Relaxed structures: CaAuAs

In CaAuAs, every Au atom was replaced by Cu, Ag or Hg. Each began in the structure of CaAuAs, and the atoms and the lattice relaxed within its symmetry.

CaAuAs (P63mc), relaxed in vdW-DF2 (VASP):
{"group": "P6_3mc", "cell": {"a": 4.595, "c": 8.141}, "sites": [["As", "2b", "1/3", "2/3", 0.7715], ["Au", "2b", "1/3", "2/3", 0.2313], ["Ca", "2a", 0, 0, 0.4999]]}

CaCuAs (P63/mmc), relaxed in PBEsol (VASP):
{"group": "P6_3/mmc", "cell": {"a": 4.137, "c": 7.846}, "sites": [["As", "2d", "1/3", "2/3", 0.75], ["Ca", "2a", 0, 0, 0], ["Cu", "2c", "1/3", "2/3", 0.25]]}

CaCuAs (P63/mmc), relaxed in vdW-DF2 (VASP):
{"group": "P6_3/mmc", "cell": {"a": 4.312, "c": 8.13}, "sites": [["As", "2d", "1/3", "2/3", 0.75], ["Ca", "2a", 0, 0, 0], ["Cu", "2c", "1/3", "2/3", 0.25]]}

CaAgAs (P63mc), relaxed in PBEsol (VASP):
{"group": "P6_3mc", "cell": {"a": 4.439, "c": 7.486}, "sites": [["Ag", "2b", "1/3", "2/3", 0.2215], ["As", "2b", "1/3", "2/3", 0.7846], ["Ca", "2a", 0, 0, 0.4966]]}

CaAgAs (P63mc), relaxed in vdW-DF2 (VASP):
{"group": "P6_3mc", "cell": {"a": 4.64, "c": 7.864}, "sites": [["Ag", "2b", "1/3", "2/3", 0.212], ["As", "2b", "1/3", "2/3", 0.7969], ["Ca", "2a", 0, 0, 0.4938]]}

CaHgAs (P63/mmc), unstable to distortion according to a learned potential, relaxed in PBEsol (VASP):
{"group": "P6_3/mmc", "cell": {"a": 4.775, "c": 7.189}, "sites": [["As", "2d", "1/3", "2/3", 0.75], ["Ca", "2a", 0, 0, 0], ["Hg", "2c", "1/3", "2/3", 0.25]]}

CaHgAs (P63/mmc), unstable to distortion according to a learned potential, relaxed in vdW-DF2 (VASP):
{"group": "P6_3/mmc", "cell": {"a": 5.008, "c": 7.648}, "sites": [["As", "2d", "1/3", "2/3", 0.75], ["Ca", "2a", 0, 0, 0], ["Hg", "2c", "1/3", "2/3", 0.25]]}

CaHgAs (P63mc), held on the lattice of CaAuAs, relaxed in PBEsol (VASP):
{"group": "P6_3mc", "cell": {"a": 4.387, "c": 7.813}, "sites": [["As", "2b", "1/3", "2/3", 0.8099], ["Ca", "2a", 0, 0, 0.4956], ["Hg", "2b", "1/3", "2/3", 0.1971]]}

CaHgAs (P63mc), held on the lattice of CaAuAs, relaxed in vdW-DF2 (VASP):
{"group": "P6_3mc", "cell": {"a": 4.596, "c": 8.14}, "sites": [["As", "2b", "1/3", "2/3", 0.819], ["Ca", "2a", 0, 0, 0.4923], ["Hg", "2b", "1/3", "2/3", 0.1914]]}
